Relaxed structures: Sr2HfO4

In Sr2HfO4, every Hf atom was replaced by Ti, V or Zr. Each began in the structure of Sr2HfO4, and the atoms and the lattice relaxed within its symmetry.

Sr2HfO4 (I4/mmm), unstable to distortion according to a learned potential, relaxed in r2SCAN (VASP):
{"group": "I4/mmm", "cell": {"a": 4.078, "c": 12.764}, "sites": [["Hf", "2a", 0, 0, 0], ["O", "4c", 0, 0.5, 0], ["O", "4e", 0, 0, 0.1636], ["Sr", "4e", 0, 0, 0.3526]]}

Sr2ZrO4 (I4/mmm), unstable to distortion according to a learned potential, relaxed in r2SCAN (VASP):
{"group": "I4/mmm", "cell": {"a": 4.123, "c": 12.782}, "sites": [["O", "4c", 0, 0.5, 0], ["O", "4e", 0, 0, 0.165], ["Sr", "4e", 0, 0, 0.3529], ["Zr", "2a", 0, 0, 0]]}

Sr2TiO4 (I4/mmm), held on the lattice of Sr2HfO4, relaxed in r2SCAN (VASP):
{"group": "I4/mmm", "cell": {"a": 4.078, "c": 12.764}, "sites": [["O", "4c", 0, 0.5, 0], ["O", "4e", 0, 0, 0.1549], ["Sr", "4e", 0, 0, 0.3578], ["Ti", "2a", 0, 0, 0]]}

Sr2TiO4 (I4/mmm), held on the lattice of Sr2HfO4, relaxed in PBEsol (VASP):
{"group": "I4/mmm", "cell": {"a": 4.07, "c": 12.668}, "sites": [["O", "4c", 0, 0.5, 0], ["O", "4e", 0, 0, 0.1555], ["Sr", "4e", 0, 0, 0.358], ["Ti", "2a", 0, 0, 0]]}
